Relaxed structures: Ta2O5

One point defect at a time was put into Ta2O5: O vacancy (site 1 of 3); Ta vacancy. The perfect cell has 28 atoms. Its lattice was held, and the atoms relaxed.

A neutral O vacancy (site 1 of 3) in Ta2O5 (C2/c), 28-atom cell, relaxed in r2SCAN (VASP):
27
Lattice="6.4222 -2.4363 0.0272 -1.3453 4.8727 5.3763 -1.3453 -4.8727 5.3763" pbc="T T T"
O 6.067 -2.96 1.347
Ta 1.439 -1.178 1.492
O 3.326 -2.084 2.079
O 0.798 -2.715 2.561
O 4.281 0.234 2.859
O 1.601 -0.288 3.36
Ta 3.838 -1.29 3.983
Ta 0.793 -3.673 4.133
Ta 0.664 1.22 4.104
O 2.693 -2.789 4.706
O 2.61 2.116 4.725
O 0.13 -2.166 5.246
O 0.095 2.711 5.288
O 3.649 -5.142 5.538
O 3.634 -0.289 5.499
O 1.134 -4.524 6.071
O 1.091 0.353 6.061
Ta 2.957 -3.643 6.642
Ta 2.935 1.234 6.617
O 4.737 -2.936 6.728
Ta 0.108 -1.189 6.813
O 1.927 -2.113 7.399
O -0.634 -2.67 7.94
O 2.957 0.256 8.194
O 0.457 -0.348 8.758
Ta 2.295 -1.245 9.345
O -2.333 0.509 9.399

A neutral O vacancy (site 1 of 3) in Ta2O5 (C2/c), 28-atom cell, relaxed in PBEsol (VASP):
27
Lattice="6.419 -2.4358 0.0353 -1.3379 4.8716 5.3639 -1.3379 -4.8716 5.3639" pbc="T T T"
O 6.069 -2.962 1.351
Ta 1.444 -1.176 1.504
O 3.323 -2.081 2.079
O 0.803 -2.708 2.569
O 4.281 0.222 2.848
O 1.616 -0.292 3.363
Ta 3.839 -1.292 3.975
Ta 0.797 -3.679 4.138
Ta 0.681 1.22 4.106
O 2.695 -2.786 4.695
O 2.604 2.114 4.717
O 0.14 -2.173 5.246
O 0.102 2.699 5.29
O 3.648 -5.132 5.516
O 3.636 -0.278 5.483
O 1.143 -4.524 6.061
O 1.106 0.355 6.054
Ta 2.961 -3.64 6.619
Ta 2.94 1.247 6.6
O 4.74 -2.937 6.726
Ta 0.117 -1.178 6.805
O 1.931 -2.112 7.384
O -0.616 -2.662 7.932
O 2.962 0.248 8.171
O 0.469 -0.351 8.741
Ta 2.303 -1.248 9.312
O -2.322 0.508 9.377

A neutral Ta vacancy in Ta2O5 (C2/c), 28-atom cell, spin-polarized, relaxed in r2SCAN (VASP):
27
Lattice="6.4222 -2.4363 0.0272 -1.3453 4.8727 5.3763 -1.3453 -4.8727 5.3763" pbc="T T T"
O -0.256 -0.513 1.314
Ta 1.5 -1.128 1.625
O 3.34 -2.066 1.948
O 4.327 0.291 2.792
O 1.857 -0.402 3.271
Ta 3.579 -1.184 3.922
O -0.882 0.705 4.016
Ta 0.733 -3.685 4.104
O 0.118 1.747 4.104
O 2.672 -2.773 4.645
O 2.821 2.184 4.752
O -0.163 2.671 4.951
O 0.145 -2.192 5.215
O 3.678 -5.081 5.467
O 3.618 -0.292 5.51
O 1.136 -4.597 5.958
O 1.147 0.444 6.071
Ta 2.995 1.3 6.534
Ta 3.024 -3.649 6.581
Ta 0.272 -0.994 6.677
O -1.619 -0.57 6.718
O 1.837 -2.135 7.332
O -0.508 2.089 7.84
O 2.951 0.303 8.133
O 0.386 -0.446 8.681
O 4.077 -1.928 9.32
Ta 2.265 -1.218 9.271

A neutral Ta vacancy in Ta2O5 (C2/c), 28-atom cell, spin-polarized, relaxed in PBEsol (VASP):
27
Lattice="6.419 -2.4358 0.0353 -1.3379 4.8716 5.3639 -1.3379 -4.8716 5.3639" pbc="T T T"
O -0.259 -0.515 1.322
Ta 1.494 -1.158 1.567
O 3.347 -2.07 1.943
O 0.849 -2.785 2.467
O 4.324 0.298 2.78
O 1.854 -0.413 3.24
Ta 3.543 -1.164 3.882
O -0.86 0.772 3.977
Ta 0.756 -3.688 4.108
O 0.136 1.728 4.201
O 2.672 -2.777 4.629
O 2.827 2.179 4.743
O -0.222 2.705 5.004
O 0.159 -2.202 5.223
O 3.69 -5.078 5.45
O 3.605 -0.298 5.491
O 1.159 -4.596 5.954
O 1.155 0.439 6.07
Ta 3.001 1.295 6.51
Ta 3.033 -3.639 6.55
Ta 0.284 -1.001 6.687
O -1.602 -0.568 6.692
O 1.854 -2.137 7.321
O 2.959 0.292 8.116
O 0.399 -0.456 8.676
Ta 2.294 -1.222 9.242
O 4.098 -1.93 9.311
